Relaxed structures: NaY2AgSe4

One point defect at a time was put into NaY2AgSe4: Na vacancy; Se vacancy (next to 1 Ag, 2 Na and 3 Y); Y vacancy (site 1 of 2). The perfect cell has 32 atoms. Its lattice was held, and the atoms relaxed.

NaY2AgSe4 (P2/m), relaxed in r2SCAN+rVV10:
{"group": "P2/m", "cell": {"a": 7.078, "b": 4.118, "c": 7.12, "beta": 109.94}, "sites": [["Ag", "1f", 0, 0.5, 0.5], ["Na", "1a", 0, 0, 0], ["Se", "2m", 0.2579, 0, 0.7502], ["Se", "2n", 0.2615, 0.5, 0.2538], ["Y", "1e", 0.5, 0.5, 0], ["Y", "1g", 0.5, 0, 0.5]]}

A neutral Na vacancy in NaY2AgSe4 (P2/m), 32-atom cell, relaxed in r2SCAN:
{"group": "C2/m", "cell": {"a": 16.421, "b": 8.265, "c": 11.701, "beta": 90.02}, "sites": [["Ag", "8j", 0.1228, 0.2441, 0.7635], ["Na", "2b", 0, 0.5, 0], ["Na", "4i", 0.2499, 0.5, 0.5011], ["Se", "4i", 0.0003, 0.5, 0.2551], ["Se", "4i", 0.0005, 0, 0.2551], ["Se", "4i", 0.2457, 0.5, 0.2468], ["Se", "4i", 0.2459, 0, 0.2444], ["Se", "8j", 0.1202, 0.2504, 0.4937], ["Se", "8j", 0.1297, 0.2534, 0.0041], ["Y", "2c", 0, 0, 0.5], ["Y", "2d", 0, 0.5, 0.5], ["Y", "4i", 0.2472, 0, 0.998], ["Y", "8j", 0.1224, 0.2478, 0.2468]]}

A neutral Na vacancy in NaY2AgSe4 (P2/m), 32-atom cell, relaxed in PBEsol:
{"group": "C2/m", "cell": {"a": 16.128, "b": 8.181, "c": 11.556, "beta": 90.34}, "sites": [["Ag", "8j", 0.1244, 0.245, 0.7662], ["Na", "2b", 0, 0.5, 0], ["Na", "4i", 0.2499, 0.5, 0.5012], ["Se", "4i", 0.0022, 0, 0.7464], ["Se", "4i", 0.0024, 0.5, 0.7453], ["Se", "4i", 0.247, 0.5, 0.2477], ["Se", "4i", 0.248, 0, 0.2449], ["Se", "8j", 0.1208, 0.2503, 0.494], ["Se", "8j", 0.1285, 0.2514, 0.0041], ["Y", "2c", 0, 0, 0.5], ["Y", "2d", 0, 0.5, 0.5], ["Y", "4i", 0.2479, 0, 0.9977], ["Y", "8j", 0.1217, 0.2475, 0.247]]}

A neutral Na vacancy in NaY2AgSe4 (P2/m), 32-atom cell, relaxed in r2SCAN+rVV10:
{"group": "C2/m", "cell": {"a": 16.3, "b": 8.235, "c": 11.626, "beta": 90.36}, "sites": [["Ag", "8j", 0.1244, 0.2451, 0.7592], ["Na", "2b", 0, 0.5, 0], ["Na", "4i", 0.2499, 0.5, 0.501], ["Se", "4i", 0, 0, 0.2538], ["Se", "4i", 0, 0.5, 0.2543], ["Se", "4i", 0.2458, 0.5, 0.2478], ["Se", "4i", 0.2466, 0, 0.2454], ["Se", "8j", 0.121, 0.2503, 0.4954], ["Se", "8j", 0.1288, 0.2523, 0.0027], ["Y", "2c", 0, 0, 0.5], ["Y", "2d", 0, 0.5, 0.5], ["Y", "4i", 0.2476, 0, 0.9979], ["Y", "8j", 0.1222, 0.2476, 0.2463]]}

A neutral Se vacancy (next to 1 Ag, 2 Na and 3 Y) in NaY2AgSe4 (P2/m), 32-atom cell, relaxed in r2SCAN:
31
Lattice="0 8.2647 0 -4.7019 4.1323 -6.7311 -9.5951 0 6.697" pbc="T T T"
Se -7.044 4.132 -5.06
Se -7.044 8.265 -5.06
Y -5.883 6.198 -3.476
Y -9.454 4.141 -3.396
Y -9.454 8.256 -3.396
Y -5.861 10.331 -3.428
Se -4.664 4.166 -1.851
Se -8.189 6.198 -1.902
Se -4.664 8.231 -1.851
Se -8.232 10.331 -1.844
Ag -10.576 10.331 -0.156
Ag -3.613 2.066 -0.092
Na -7.133 4.16 -0.053
Na -7.133 8.237 -0.053
Ag -3.579 6.198 0.015
Ag -12.512 6.198 1.273
Se -5.905 2.066 1.697
Se -9.545 4.11 1.719
Se -5.902 6.198 1.715
Se -9.545 8.287 1.719
Se -13.039 10.331 1.73
Y -8.286 2.066 3.309
Y -8.322 6.198 3.275
Y -11.827 4.062 3.365
Y -11.827 8.335 3.365
Se -7.131 4.145 4.915
Se -10.747 6.198 4.868
Se -7.131 8.252 4.915
Se -10.676 2.066 4.983
Na -9.546 4.248 6.637
Na -9.546 8.149 6.637

A neutral Se vacancy (next to 1 Ag, 2 Na and 3 Y) in NaY2AgSe4 (P2/m), 32-atom cell, relaxed in PBEsol:
31
Lattice="0 8.1813 0 -4.6361 4.0906 -6.5982 -9.4944 0 6.5883" pbc="T T T"
Y -5.835 6.136 -3.42
Y -5.777 10.227 -3.362
Se -4.642 4.171 -1.758
Se -8.116 6.136 -1.85
Se -4.642 8.101 -1.758
Se -8.126 10.227 -1.805
Ag -3.527 2.045 -0.494
Ag -10.476 10.227 -0.411
Na -7.099 4.12 -0.031
Na -13.996 8.245 0.016
Na -7.099 8.152 -0.031
Na -13.996 12.208 0.016
Ag -3.541 6.136 0.236
Ag -12.146 6.136 1.307
Se -2.33 0.016 1.615
Se -5.828 2.045 1.624
Se -2.33 4.074 1.615
Se -9.508 4.087 1.682
Se -5.888 6.136 1.691
Se -9.508 8.185 1.682
Se -12.853 10.227 1.771
Y -8.215 2.045 3.185
Y -4.714 0.009 3.258
Y -4.714 4.082 3.258
Y -8.264 6.136 3.267
Y -11.707 4.029 3.411
Y -11.707 8.243 3.411
Se -7.056 0.032 4.844
Se -7.056 4.058 4.844
Se -10.615 6.136 4.896
Se -10.508 2.045 4.966

A neutral Se vacancy (next to 1 Ag, 2 Na and 3 Y) in NaY2AgSe4 (P2/m), 32-atom cell, relaxed in r2SCAN+rVV10:
31
Lattice="0 8.2351 0 -4.6871 4.1176 -6.6674 -9.5536 0 6.6257" pbc="T T T"
Se -7.03 4.12 -5.024
Se -7.03 8.232 -5.024
Y -9.423 4.128 -3.353
Y -5.868 6.176 -3.447
Y -9.423 8.225 -3.353
Y -5.844 10.294 -3.401
Se -8.162 6.176 -1.859
Se -4.653 4.156 -1.826
Se -4.653 8.197 -1.826
Se -8.2 10.294 -1.807
Ag -10.552 10.294 -0.154
Ag -3.591 2.059 -0.124
Na -7.092 4.146 -0.05
Na -7.092 8.207 -0.05
Ag -3.557 6.176 0.016
Ag -12.351 6.176 1.158
Se -5.878 2.059 1.668
Se -9.502 4.114 1.676
Se -5.882 6.176 1.703
Se -9.502 8.238 1.676
Se -12.991 10.294 1.683
Y -8.265 2.059 3.258
Y -11.789 4.062 3.306
Y -8.288 6.176 3.267
Y -11.789 8.29 3.306
Se -10.709 6.176 4.838
Se -10.644 2.059 4.921
Se -7.106 4.108 4.898
Se -7.106 8.245 4.898
Na -9.511 4.203 6.579
Na -9.511 8.15 6.579

A neutral Y vacancy (site 1 of 2) in NaY2AgSe4 (P2/m), 32-atom cell, spin-polarized, relaxed in r2SCAN:
{"group": "C2/m", "cell": {"a": 16.421, "b": 8.265, "c": 11.701, "beta": 90.02}, "sites": [["Ag", "2c", 0, 0, 0.5], ["Ag", "2d", 0, 0.5, 0.5], ["Ag", "4i", 0.2449, 0, 0.0017], ["Na", "8j", 0.1246, 0.2454, 0.2451], ["Se", "4i", 0.0039, 0.5, 0.7561], ["Se", "4i", 0.0049, 0, 0.7279], ["Se", "4i", 0.2446, 0, 0.7433], ["Se", "4i", 0.2453, 0.5, 0.7391], ["Se", "8j", 0.1276, 0.2526, 0.5022], ["Se", "8j", 0.1355, 0.2691, 0.993], ["Y", "2b", 0, 0.5, 0], ["Y", "4i", 0.2493, 0, 0.5006], ["Y", "8j", 0.1243, 0.2485, 0.7482]]}

A neutral Y vacancy (site 1 of 2) in NaY2AgSe4 (P2/m), 32-atom cell, spin-polarized, relaxed in PBEsol:
{"group": "C2/m", "cell": {"a": 16.128, "b": 8.181, "c": 11.556, "beta": 90.34}, "sites": [["Ag", "2c", 0, 0, 0.5], ["Ag", "2d", 0, 0.5, 0.5], ["Ag", "4i", 0.2419, 0, 0.9999], ["Na", "8j", 0.1253, 0.2452, 0.2434], ["Se", "4i", 0.0024, 0.5, 0.7545], ["Se", "4i", 0.0037, 0, 0.7276], ["Se", "4i", 0.2446, 0, 0.7437], ["Se", "4i", 0.2452, 0.5, 0.7402], ["Se", "8j", 0.1262, 0.2538, 0.5005], ["Se", "8j", 0.1375, 0.2706, 0.9921], ["Y", "2b", 0, 0.5, 0], ["Y", "4i", 0.2489, 0, 0.5], ["Y", "8j", 0.1235, 0.2483, 0.7469]]}

A neutral Y vacancy (site 1 of 2) in NaY2AgSe4 (P2/m), 32-atom cell, spin-polarized, relaxed in r2SCAN+rVV10:
{"group": "C2/m", "cell": {"a": 16.3, "b": 8.235, "c": 11.626, "beta": 90.36}, "sites": [["Ag", "2c", 0, 0, 0.5], ["Ag", "2d", 0, 0.5, 0.5], ["Ag", "4i", 0.2455, 0, 0.0018], ["Na", "8j", 0.1244, 0.2453, 0.2451], ["Se", "4i", 0.0033, 0.5, 0.7547], ["Se", "4i", 0.0043, 0, 0.7291], ["Se", "4i", 0.2456, 0, 0.7442], ["Se", "4i", 0.2459, 0.5, 0.7403], ["Se", "8j", 0.1271, 0.2521, 0.5015], ["Se", "8j", 0.1348, 0.2667, 0.994], ["Y", "2b", 0, 0.5, 0], ["Y", "4i", 0.2496, 0, 0.5006], ["Y", "8j", 0.1243, 0.2483, 0.7487]]}
